ZrPdPb2 (P4/nmm)

This crystal was derived from ZrCuSi2 (P4/nmm) by replacing Si by Pb, then replacing Cu by Pd.

The geometry is from PBEsol (VASP, 520 eV cutoff) under symmetry constraints. Values from the machine-learned potential PET-MAD-S 1.6 follow a separate relaxation.

Computing times, on virtual CPUs of a shared server
Method | k-points | One run
PBEsol (VASP) | 9×9×5 | 3.3 min on 4 CPUs
LAK (VASP) | 9×9×5 | 8.8 min on 6 CPUs
PET-MAD-S 1.6 | n/a | under 1 s on 1 CPU
One run is the wall time to compute the 8-atom cell from scratch, at fixed geometry with those k-points, plus any analysis of its bands, orbitals and charges, which differs between methods.

The density of states is a broadened average over interpolated bands, and can be 20% or more from the value at the Fermi level itself.

The crystal is tetragonal (P4/nmm). Its primitive cell in extended XYZ format, in Å:
8
Lattice="4.4056 0 0 0 4.4056 0 0 0 9.0402" pbc="T T T"
Pb 0 2.203 1.748
Pb 2.203 0 7.292
Pb 2.203 2.203 4.52
Pb 0 0 4.52
Pd 0 0 0
Pd 2.203 2.203 0
Zr 2.203 0 1.97
Zr 0 2.203 7.07

At 0 K, PET-MAD-S 1.6 finds a vibration that is very soft or unstable.

Method | Formation energy (eV/atom) | Volume per atom (Å³) | Bulk modulus (GPa) | Density of states at E_F (states/eV per atom)
PBEsol | −0.299 | 21.93 | n/a | 0.48
PET-MAD-S 1.6 | −0.334 | 22.53 | 71 | n/a

It has no band gap in PBEsol, and the states at the Fermi level are mainly Zr d and Pd d.